Relaxed structures: AlAsO4

Biaxial strain was applied to AlAsO4 in the (001) plane. Positive strain is tensile. The atoms and the rest of the lattice relaxed, so that the only stress is the imposed one.

AlAsO4 (C2221), relaxed in HSE06 (VASP):
{"group": "C222_1", "cell": {"a": 7.312, "b": 7.322, "c": 7.266}, "sites": [["Al", "4a", 0.1934, 0, 0], ["As", "4b", 0, 0.3083, 0.25], ["O", "8c", 0.0536, 0.182, 0.0657], ["O", "8c", 0.1767, 0.442, 0.3073]]}

AlAsO4 (C2221), relaxed in PBEsol (VASP):
{"group": "C222_1", "cell": {"a": 7.187, "b": 7.194, "c": 7.18}, "sites": [["Al", "4a", 0.1847, 0, 0.5], ["As", "4b", 0, 0.318, 0.75], ["O", "8c", 0.0413, 0.1899, 0.5561], ["O", "8c", 0.1852, 0.4561, 0.7977]]}

AlAsO4 (C2221), -1% biaxial strain in the (001) plane, relaxed in HSE06 (VASP):
{"group": "C222_1", "cell": {"a": 7.234, "b": 7.242, "c": 7.26}, "sites": [["Al", "4a", 0.19, 0, 0], ["As", "4b", 0, 0.3122, 0.25], ["O", "8c", 0.0495, 0.1852, 0.0636], ["O", "8c", 0.1798, 0.4471, 0.3046]]}

AlAsO4 (C2221), -1% biaxial strain in the (001) plane, relaxed in PBEsol (VASP):
{"group": "C222_1", "cell": {"a": 7.115, "b": 7.122, "c": 7.192}, "sites": [["Al", "4a", 0.1822, 0, 0], ["As", "4b", 0, 0.3211, 0.25], ["O", "8c", 0.038, 0.1926, 0.0549], ["O", "8c", 0.1878, 0.46, 0.2961]]}

AlAsO4 (C2221), -1% biaxial strain in the (001) plane, relaxed in r2SCAN (VASP):
{"group": "C222_1", "cell": {"a": 7.085, "b": 7.097, "c": 7.107}, "sites": [["Al", "4a", 0.1799, 0, 0], ["As", "4b", 0, 0.3229, 0.25], ["O", "8c", 0.0377, 0.1934, 0.0551], ["O", "8c", 0.1877, 0.4604, 0.296]]}

AlAsO4 (C2221), -2% biaxial strain in the (001) plane, relaxed in HSE06 (VASP):
{"group": "C222_1", "cell": {"a": 7.161, "b": 7.168, "c": 7.27}, "sites": [["Al", "4a", 0.1872, 0, 0.5], ["As", "4b", 0, 0.3155, 0.75], ["O", "8c", 0.046, 0.1881, 0.5622], ["O", "8c", 0.1826, 0.4514, 0.8027]]}

AlAsO4 (C2221), -2% biaxial strain in the (001) plane, relaxed in PBEsol (VASP):
{"group": "C222_1", "cell": {"a": 7.043, "b": 7.051, "c": 7.206}, "sites": [["Al", "4a", 0.1798, 0, 0], ["As", "4b", 0, 0.324, 0.25], ["O", "8c", 0.0349, 0.1953, 0.0538], ["O", "8c", 0.1905, 0.4639, 0.2946]]}

AlAsO4 (C2221), -2% biaxial strain in the (001) plane, relaxed in r2SCAN (VASP):
{"group": "C222_1", "cell": {"a": 7.014, "b": 7.026, "c": 7.121}, "sites": [["Al", "4a", 0.1774, 0, 0.5], ["As", "4b", 0, 0.3258, 0.75], ["O", "8c", 0.0346, 0.1962, 0.5541], ["O", "8c", 0.1903, 0.4643, 0.7946]]}

AlAsO4 (C2221), -3% biaxial strain in the (001) plane, relaxed in HSE06 (VASP):
{"group": "C222_1", "cell": {"a": 7.088, "b": 7.095, "c": 7.273}, "sites": [["Al", "4a", 0.1845, 0, 0], ["As", "4b", 0, 0.3187, 0.25], ["O", "8c", 0.0425, 0.1909, 0.0607], ["O", "8c", 0.1854, 0.4556, 0.3007]]}

AlAsO4 (C2221), -3% biaxial strain in the (001) plane, relaxed in PBEsol (VASP):
{"group": "C222_1", "cell": {"a": 6.971, "b": 6.979, "c": 7.224}, "sites": [["Al", "4a", 0.1775, 0, 0], ["As", "4b", 0, 0.3268, 0.25], ["O", "8c", 0.0318, 0.198, 0.0529], ["O", "8c", 0.1932, 0.4677, 0.2933]]}

AlAsO4 (C2221), -3% biaxial strain in the (001) plane, relaxed in r2SCAN (VASP):
{"group": "C222_1", "cell": {"a": 6.942, "b": 6.954, "c": 7.137}, "sites": [["Al", "4a", 0.175, 0, 0.5], ["As", "4b", 0, 0.3287, 0.75], ["O", "8c", 0.0315, 0.1989, 0.5531], ["O", "8c", 0.193, 0.4681, 0.7932]]}

AlAsO4 (C2221), -3% biaxial strain in the (001) plane, other dimensions held, relaxed in HSE06 (VASP):
{"group": "C222_1", "cell": {"a": 7.088, "b": 7.095, "c": 7.258}, "sites": [["Al", "4a", 0.1841, 0, 0], ["As", "4b", 0, 0.319, 0.25], ["O", "8c", 0.0422, 0.1911, 0.0604], ["O", "8c", 0.1855, 0.4559, 0.3004]]}

AlAsO4 (C2221), -3% biaxial strain in the (001) plane, other dimensions held, relaxed in PBEsol (VASP):
{"group": "C222_1", "cell": {"a": 6.971, "b": 6.979, "c": 7.18}, "sites": [["Al", "4a", 0.1766, 0, 0], ["As", "4b", 0, 0.3276, 0.25], ["O", "8c", 0.0309, 0.1985, 0.0518], ["O", "8c", 0.1935, 0.4684, 0.2924]]}

AlAsO4 (C2221), -3% biaxial strain in the (001) plane, other dimensions held, relaxed in r2SCAN (VASP):
{"group": "C222_1", "cell": {"a": 6.942, "b": 6.954, "c": 7.098}, "sites": [["Al", "4a", 0.1742, 0, 0.5], ["As", "4b", 0, 0.3295, 0.75], ["O", "8c", 0.0307, 0.1993, 0.5521], ["O", "8c", 0.1933, 0.4687, 0.7924]]}
